Relaxed structures from a DFT study of Na on Si's site in Si2ON2 (Cmc21)

They can include metastable forms and reference structures, such as a clean host or a free molecule. Learned potentials proposed many of the starting structures, and made any amorphous part.

A periodic cell (N32NaO16Si31, charge -3), relaxed in DD-RSH-CAM:
80
Lattice="8.8846 -5.5009 0 -8.8846 -5.5009 0 0 -5.5009 -9.712" pbc="T T T"
Si -3.016 -12.904 -9.701
O 4.528 -12.413 -9.687
Si 1.61 -10.251 -9.705
Si -1.578 -10.187 -9.685
Si -2.831 -7.38 -9.708
O -4.557 -12.506 -9.586
Si 7.174 -10.056 -9.602
O 0.012 -9.971 -9.488
O -0.423 -14.911 -9.083
N 1.991 -11.743 -8.965
N 2.565 -9.045 -8.973
N 5.99 -8.939 -8.956
N -2.035 -11.681 -8.934
N 6.918 -11.649 -8.912
N -5.943 -8.862 -8.908
N -2.465 -8.904 -8.926
N 1.756 -6.454 -8.93
Si 1.603 -11.893 -7.305
Si -1.556 -11.835 -7.292
Si -5.893 -9.099 -7.315
Si 2.817 -9.094 -7.276
Si 5.906 -9.043 -7.258
Si -1.561 -6.262 -7.264
Si 1.549 -6.341 -7.337
Si -2.826 -9.059 -7.242
O 0.009 -12.134 -7.112
O 4.371 -9.315 -6.879
O -0.025 -6.497 -6.902
O -4.343 -9.376 -6.838
N -2.469 -13.059 -6.51
N 2.486 -13.131 -6.52
N -6.825 -10.366 -6.55
N 1.953 -10.38 -6.538
N -1.891 -10.317 -6.516
N 6.822 -10.297 -6.499
N -2.43 -7.555 -6.498
N 2.402 -7.613 -6.516
Si -6.019 -7.506 -4.882
Si 2.877 -7.467 -4.896
Si -1.57 -4.667 -4.867
Si 1.606 -4.738 -4.913
Si -1.521 -10.174 -4.842
Si 1.631 -10.238 -4.845
Si -2.855 -7.428 -4.845
Si 6.034 -7.403 -4.843
O 4.457 -7.141 -4.676
O 0.017 -4.452 -4.708
O 0.049 -9.925 -4.627
O -4.435 -7.219 -4.64
N 1.94 -11.791 -4.183
N 2.559 -8.96 -4.161
N -1.983 -11.641 -4.065
N -6.406 -8.998 -4.109
N -2.4 -8.906 -4.073
N 6.493 -8.884 -4.077
N 1.979 -6.223 -4.107
N -2.005 -6.145 -4.07
Si 2.905 -9.122 -2.465
Si -7.266 -6.334 -2.474
Si -2.861 -9.073 -2.416
Si 1.596 -6.381 -2.437
Si -1.583 -6.325 -2.408
Si 7.35 -6.282 -2.393
Si 2.852 -3.616 -2.439
Si -2.804 -3.537 -2.415
O 0.019 -12.103 -2.282
O -4.438 -9.369 -2.276
O 4.518 -9.264 -2.263
O -0.006 -6.613 -2.253
N 2.067 -10.386 -1.954
N -6.459 -7.657 -1.695
N 2.496 -7.609 -1.686
N 1.977 -4.883 -1.671
N -1.991 -10.31 -1.615
N -2.506 -7.563 -1.644
N 6.521 -7.577 -1.636
N -1.953 -4.821 -1.643
Na 1.346 -9.998 -0.031
Si 2.988 -7.464 -0.007
Si 2.757 -1.95 -0.001

A periodic cell (N32NaO16Si31, charge -2, net moment 1 μB), relaxed in DD-RSH-CAM:
80
Lattice="8.8846 -5.5009 0 -8.8846 -5.5009 0 0 -5.5009 -9.712" pbc="T T T"
Si -2.99 -12.899 -9.7
O 4.51 -12.451 -9.694
Si -1.584 -10.189 -9.686
O -4.543 -12.467 -9.572
Si 7.142 -10.077 -9.582
O 0.006 -9.962 -9.49
O -0.467 -14.999 -8.956
N 2 -11.726 -8.965
N 2.494 -8.98 -8.968
N 5.967 -8.936 -8.964
N -2.022 -11.684 -8.931
N 6.877 -11.668 -8.917
N -6.003 -8.886 -8.913
N -2.473 -8.916 -8.925
N 1.826 -6.386 -8.941
Si 1.6 -11.882 -7.306
Si -1.552 -11.836 -7.285
Si -5.893 -9.073 -7.317
Si 2.813 -9.083 -7.27
Si 5.912 -9.043 -7.259
Si -1.584 -6.267 -7.279
Si 1.558 -6.315 -7.253
Si -2.823 -9.064 -7.239
O 0.014 -12.132 -7.11
O -0.017 -6.535 -7.009
O -4.349 -9.365 -6.854
O 4.365 -9.308 -6.904
N -2.465 -13.063 -6.509
N 2.495 -13.113 -6.524
N -6.821 -10.352 -6.545
N 1.942 -10.361 -6.547
N -1.895 -10.322 -6.51
N 6.816 -10.309 -6.499
N -2.418 -7.562 -6.494
N 2.415 -7.594 -6.51
Si 1.622 -10.229 -4.853
Si -6.009 -7.492 -4.884
Si 2.894 -7.465 -4.874
Si -1.572 -4.671 -4.868
Si 1.609 -4.728 -4.896
Si -1.522 -10.172 -4.838
Si -2.85 -7.431 -4.842
Si 6.049 -7.403 -4.839
O 4.468 -7.144 -4.672
O 0.021 -4.466 -4.727
O 0.048 -9.913 -4.621
O -4.431 -7.212 -4.637
N 1.934 -11.783 -4.192
N 2.555 -8.962 -4.158
N -1.968 -11.643 -4.057
N -6.399 -8.991 -4.114
N -2.404 -8.909 -4.066
N 6.506 -8.884 -4.079
N 1.986 -6.218 -4.104
N -1.999 -6.149 -4.071
Si 2.926 -9.133 -2.465
Si -7.253 -6.332 -2.489
Si 2.864 -3.634 -2.453
Si -2.853 -9.074 -2.409
Si 1.59 -6.391 -2.434
Si -1.583 -6.323 -2.411
Si 7.362 -6.28 -2.384
Si -2.788 -3.534 -2.42
O 0.039 -12.082 -2.253
O -4.433 -9.371 -2.258
O 4.533 -9.24 -2.268
O -0.007 -6.615 -2.248
N 2.151 -10.429 -1.92
N -6.453 -7.668 -1.703
N 2.473 -7.631 -1.683
N 1.982 -4.887 -1.673
N -1.973 -10.304 -1.602
N -2.505 -7.561 -1.641
N 6.535 -7.578 -1.635
N -1.952 -4.824 -1.643
Na 1.235 -9.872 -0.141
Si 2.836 -1.983 -0.061
Si 2.97 -7.477 -0.01
Si 1.591 -4.749 -0.005
Si -2.848 -1.903 -0.004

A periodic cell (N32NaO16Si31, charge -1, net moment 2 μB), relaxed in DD-RSH-CAM:
80
Lattice="8.8846 -5.5009 0 -8.8846 -5.5009 0 0 -5.5009 -9.712" pbc="T T T"
Si -2.889 -12.954 -9.684
Si 2.959 -12.96 -9.694
Si -1.561 -10.212 -9.677
Si -2.847 -7.466 -9.694
O -4.445 -12.555 -9.558
O 4.506 -12.542 -9.63
Si 7.255 -10.213 -9.569
O 0.019 -9.931 -9.494
O -0.219 -15.394 -9.08
N 2.636 -14.39 -8.982
N 1.995 -11.685 -8.971
N 2.511 -8.945 -8.964
N 1.853 -6.399 -8.958
N -1.95 -11.721 -8.925
N 6.842 -11.738 -8.878
N -2.477 -8.972 -8.919
N 6.2 -8.966 -8.931
Si -5.988 -9.069 -7.382
Si -1.547 -11.853 -7.259
Si 1.608 -11.845 -7.301
Si 2.84 -9.047 -7.27
Si -1.584 -6.33 -7.255
Si 1.527 -6.282 -7.296
Si -2.866 -9.101 -7.243
Si 5.968 -9.082 -7.247
O 0.029 -12.104 -7.079
O -4.421 -9.366 -6.988
O 4.399 -9.296 -6.966
O -0.021 -6.59 -6.984
N -6.877 -10.321 -6.554
N -2.435 -13.102 -6.489
N 2.499 -13.081 -6.528
N -1.953 -10.359 -6.491
N 6.837 -10.356 -6.478
N 1.969 -10.331 -6.536
N -2.435 -7.616 -6.476
N 2.422 -7.563 -6.516
Si 1.606 -10.2 -4.863
Si -5.986 -7.457 -4.883
Si 2.88 -7.429 -4.885
Si 1.601 -4.685 -4.904
Si -1.547 -10.207 -4.83
Si -2.837 -7.466 -4.825
Si 6.044 -7.445 -4.829
Si -1.563 -4.703 -4.849
O 4.462 -7.178 -4.657
O 0.018 -4.441 -4.676
O 0.029 -9.937 -4.628
O -4.413 -7.199 -4.618
N 1.989 -11.711 -4.129
N -6.403 -8.944 -4.109
N 2.511 -8.929 -4.119
N 6.466 -8.937 -4.064
N -1.951 -6.198 -4.059
N 2.006 -6.168 -4.107
N -1.969 -11.687 -4.05
N -2.415 -8.949 -4.045
Si 2.958 -9.035 -2.459
Si -7.292 -6.363 -2.456
Si 2.898 -3.58 -2.456
Si -2.826 -9.117 -2.384
Si -1.542 -6.352 -2.403
Si 1.631 -6.31 -2.448
Si 7.346 -6.334 -2.383
Si -2.795 -3.587 -2.404
O 0.031 -12.149 -2.259
O -4.415 -9.36 -2.225
O 4.51 -9.332 -2.215
O 0.049 -6.649 -2.193
N 1.938 -10.283 -1.922
N -6.369 -7.586 -1.697
N 2.522 -7.556 -1.69
N 1.986 -4.815 -1.68
N -1.946 -10.358 -1.594
N -2.408 -7.618 -1.622
N 6.508 -7.622 -1.628
N -1.939 -4.865 -1.636
Na 0.598 -8.667 -0.755
Si 1.599 -4.697 -0.006
Si 2.901 -1.952 -0.034

A periodic cell (N32NaO16Si31, net moment 3 μB), relaxed in DD-RSH-CAM:
80
Lattice="8.8846 -5.5009 0 -8.8846 -5.5009 0 0 -5.5009 -9.712" pbc="T T T"
Si -2.88 -12.941 -9.673
Si -1.551 -10.2 -9.67
Si 1.6 -10.219 -9.7
Si -2.82 -7.434 -9.677
O 4.485 -12.647 -9.55
Si 7.328 -10.148 -9.591
O -4.446 -12.574 -9.544
O 0.031 -9.945 -9.484
O -0.112 -15.211 -9.311
N -6.152 -8.962 -8.955
N 1.864 -6.4 -8.95
N -1.964 -11.694 -8.914
N 1.981 -11.726 -8.943
N 6.893 -11.681 -8.893
N 2.518 -8.979 -8.945
N -2.432 -8.937 -8.912
N 6.244 -8.948 -8.919
Si 1.588 -11.854 -7.266
Si -1.558 -11.84 -7.252
Si -5.968 -9.094 -7.258
Si 2.856 -9.072 -7.253
Si -1.578 -6.308 -7.251
Si 1.545 -6.321 -7.281
Si -2.824 -9.077 -7.245
Si 5.979 -9.067 -7.243
O 0.016 -12.109 -7.055
O -4.397 -9.36 -7.032
O 4.414 -9.318 -6.961
O -0.013 -6.577 -6.991
N -2.452 -13.081 -6.481
N 2.481 -13.106 -6.504
N 1.976 -10.351 -6.512
N -6.87 -10.347 -6.532
N -1.936 -10.336 -6.484
N 6.87 -10.328 -6.481
N -2.444 -7.586 -6.478
N 2.431 -7.587 -6.497
Si 2.89 -7.443 -4.867
Si 1.592 -4.704 -4.874
Si -1.545 -10.187 -4.82
Si 1.603 -10.212 -4.839
Si -5.998 -7.465 -4.849
Si -2.848 -7.443 -4.824
Si 6.043 -7.426 -4.82
Si -1.566 -4.681 -4.84
O 0.02 -4.446 -4.656
O 0.033 -9.914 -4.589
O -4.427 -7.197 -4.62
O 4.461 -7.168 -4.632
N 1.971 -11.729 -4.105
N -6.399 -8.964 -4.093
N 2.525 -8.945 -4.107
N 6.47 -8.915 -4.053
N -1.979 -6.17 -4.057
N 2.002 -6.188 -4.092
N -1.968 -11.667 -4.047
N -2.419 -8.924 -4.047
Si 2.97 -9.064 -2.455
Si -2.838 -9.097 -2.389
Si -7.307 -6.402 -2.431
Si -1.569 -6.32 -2.406
Si 1.613 -6.322 -2.44
Si 7.338 -6.315 -2.382
Si -2.792 -3.558 -2.393
Si 2.899 -3.605 -2.437
O 0.016 -12.159 -2.228
O -4.415 -9.371 -2.211
O 4.517 -9.317 -2.182
O 0.027 -6.638 -2.227
N 1.972 -10.328 -1.941
N -6.387 -7.625 -1.673
N 2.468 -7.603 -1.665
N 2.002 -4.851 -1.656
N -1.922 -10.32 -1.615
N -2.411 -7.6 -1.62
N 6.478 -7.581 -1.619
N -1.933 -4.835 -1.628
Na 0.23 -8.816 -1.479
Si 2.922 -7.432 -0.005
Si 2.904 -1.982 -0.015

A periodic cell (N32NaO16Si31, charge +2, net moment 1 μB), relaxed in DD-RSH-CAM:
80
Lattice="8.8846 -5.5009 0 -8.8846 -5.5009 0 0 -5.5009 -9.712" pbc="T T T"
Na -0.02 -13.048 -9.707
Si -3.001 -12.922 -9.692
Si 1.615 -10.298 -9.68
Si -1.546 -10.241 -9.705
Si 7.091 -10.211 -9.709
O 4.534 -12.726 -9.539
O 0.039 -10.103 -9.456
Si 2.75 -7.51 -9.456
O -0.284 -15.163 -9.354
O -4.554 -12.622 -9.418
N -6.263 -9.099 -9.171
N 1.991 -11.855 -8.95
N -2.593 -14.428 -8.918
N -2.001 -11.733 -8.943
N 6.897 -11.708 -8.949
N 2.521 -9.12 -8.862
N -2.369 -8.961 -8.945
Si 1.701 -6.536 -7.424
Si -1.601 -11.863 -7.263
Si 1.585 -11.95 -7.256
Si -5.974 -9.21 -7.316
Si -2.795 -9.093 -7.29
O 0.093 -6.66 -7.291
Si -1.49 -6.359 -7.313
O -0.01 -12.19 -7.19
O -4.391 -9.344 -7.2
Si 2.903 -9.246 -7.193
Si 6.017 -9.128 -7.223
O 4.473 -9.48 -6.968
N -6.8 -10.503 -6.613
N -2.471 -13.118 -6.497
N -1.958 -10.368 -6.502
N 6.981 -10.373 -6.538
N -6.458 -7.74 -6.52
N 2.473 -7.749 -6.467
N -2.378 -7.613 -6.521
N 2.016 -10.506 -6.438
Si -2.842 -7.458 -4.876
Si 1.634 -4.764 -4.924
Si -1.517 -4.73 -4.877
Si 1.594 -10.274 -4.784
Si -1.559 -10.208 -4.837
Si -6.01 -7.505 -4.824
Si 2.891 -7.509 -4.841
Si 6.047 -7.474 -4.827
O -4.432 -7.214 -4.719
O 0.065 -4.498 -4.726
O 0.024 -9.972 -4.627
O 4.463 -7.254 -4.597
N -1.95 -11.705 -4.075
N -6.44 -8.98 -4.057
N 6.508 -8.965 -4.095
N -2.461 -8.948 -4.079
N -1.955 -6.21 -4.09
N 2 -6.234 -4.112
N 2.48 -8.998 -4.04
N 2.041 -11.722 -3.94
Si 1.582 -6.328 -2.47
Si -2.929 -9.058 -2.433
Si 3.014 -9.01 -2.443
Si -1.578 -6.358 -2.433
Si 7.319 -6.288 -2.411
Si -2.745 -3.592 -2.437
Si 2.799 -3.562 -2.362
Si -7.276 -6.321 -2.265
O 4.552 -9.316 -2.203
O -4.503 -9.237 -2.19
O 0.014 -6.676 -2.177
O 0.026 -11.802 -2.104
N -2.12 -10.348 -1.652
N 2.517 -7.559 -1.702
N 6.549 -7.619 -1.662
N -1.912 -4.865 -1.657
N -2.489 -7.583 -1.624
N 1.973 -4.878 -1.639
N -6.551 -7.614 -1.455
N 2.225 -10.243 -1.407
Si 3 -7.441 -0.09
N -6.667 -4.634 -0.118
Si -2.769 -1.995 -0.016

A periodic cell (N32NaO16Si31, charge +1), relaxed in r2SCAN:
80
Lattice="8.8846 -5.5009 0 -8.8846 -5.5009 0 0 -5.5009 -9.712" pbc="T T T"
Na -0.022 -13.131 -9.687
Si -3.019 -12.938 -9.681
Si 1.606 -10.288 -9.676
Si -1.557 -10.225 -9.699
Si 7.314 -10.151 -9.686
O 4.509 -12.645 -9.496
Si 2.742 -7.485 -9.454
O -0.082 -15.241 -9.401
O -4.567 -12.519 -9.38
O 0.032 -10.013 -9.399
N -6.225 -9.121 -9.174
N 1.944 -11.86 -8.958
N -1.987 -11.735 -8.952
N 6.94 -11.688 -8.965
N -2.427 -8.952 -8.963
N 6.229 -8.955 -8.953
N 2.57 -9.127 -8.881
Si 1.673 -6.54 -7.44
Si 1.564 -11.958 -7.259
Si -1.62 -11.87 -7.266
Si -5.982 -9.226 -7.337
Si -2.803 -9.088 -7.294
Si 6.004 -9.141 -7.265
Si -1.501 -6.351 -7.33
Si 2.913 -9.256 -7.199
O 0.072 -6.743 -7.21
O -0.032 -12.246 -7.131
O -4.394 -9.412 -7.139
O 4.473 -9.553 -6.896
N -6.837 -10.5 -6.627
N -2.532 -13.11 -6.516
N 1.967 -10.492 -6.459
N -1.93 -10.352 -6.515
N 7 -10.356 -6.55
N -6.436 -7.735 -6.54
N 2.507 -7.74 -6.491
N -2.421 -7.595 -6.532
Si 2.878 -7.5 -4.852
Si -2.849 -7.447 -4.876
Si 1.617 -4.758 -4.934
Si -1.531 -4.711 -4.884
Si 1.579 -10.272 -4.793
Si -1.573 -10.196 -4.835
Si -6.014 -7.5 -4.838
Si 6.028 -7.46 -4.835
O -4.44 -7.146 -4.685
O 0.054 -4.418 -4.693
O 0.014 -9.907 -4.585
O 4.445 -7.182 -4.558
N -1.941 -11.706 -4.088
N -6.415 -8.989 -4.072
N 2.501 -9.008 -4.065
N 6.462 -8.963 -4.103
N -2.501 -8.948 -4.086
N -1.935 -6.207 -4.098
N 1.945 -6.246 -4.127
N 2.013 -11.731 -3.962
Si 1.559 -6.34 -2.471
Si -2.923 -9.075 -2.412
Si 2.999 -9.026 -2.449
Si -1.597 -6.359 -2.427
Si 7.306 -6.269 -2.406
Si -2.756 -3.583 -2.432
Si 2.797 -3.577 -2.362
Si -7.28 -6.328 -2.274
O 4.539 -9.368 -2.171
O -4.506 -9.323 -2.164
O -0.006 -6.731 -2.154
O 0.017 -11.896 -2.111
N 2.525 -7.557 -1.715
N 6.493 -7.593 -1.671
N 1.92 -4.873 -1.65
N -1.88 -4.842 -1.667
N -2.051 -10.317 -1.647
N -2.549 -7.559 -1.639
N -6.528 -7.616 -1.467
N 2.219 -10.272 -1.433
Si 2.978 -7.45 -0.083
N -6.644 -4.697 -0.123
Si -2.781 -1.943 -0.009
